Relaxed structures: ZnSe

Biaxial strain was applied to ZnSe in the (110) plane. Positive strain is tensile. The atoms and the rest of the lattice relaxed, so that the only stress is the imposed one.

ZnSe (F-43m), -0.75% biaxial strain in the (110) plane, relaxed in PBEsol (VASP):
{"group": "Imm2", "cell": {"a": 3.957, "b": 4.01, "c": 5.596}, "sites": [["Se", "2b", 0, 0.5, 0.2488], ["Zn", "2a", 0, 0, 0.0012]]}

ZnSe (F-43m), -1.5% biaxial strain in the (110) plane, relaxed in PBEsol (VASP):
{"group": "Imm2", "cell": {"a": 3.927, "b": 4.035, "c": 5.554}, "sites": [["Se", "2b", 0, 0.5, 0.2475], ["Zn", "2a", 0, 0, 0.0025]]}

ZnSe (F-43m), -2.25% biaxial strain in the (110) plane, relaxed in PBEsol (VASP):
{"group": "Imm2", "cell": {"a": 3.897, "b": 4.062, "c": 5.511}, "sites": [["Se", "2b", 0, 0.5, 0.246], ["Zn", "2a", 0, 0, 0.004]]}

ZnSe (F-43m), -2.25% biaxial strain in the (110) plane, other dimensions held, relaxed in PBEsol (VASP):
{"group": "Imm2", "cell": {"a": 3.897, "b": 3.987, "c": 5.511}, "sites": [["Se", "2b", 0, 0.5, 0.2477], ["Zn", "2a", 0, 0, 0.0023]]}
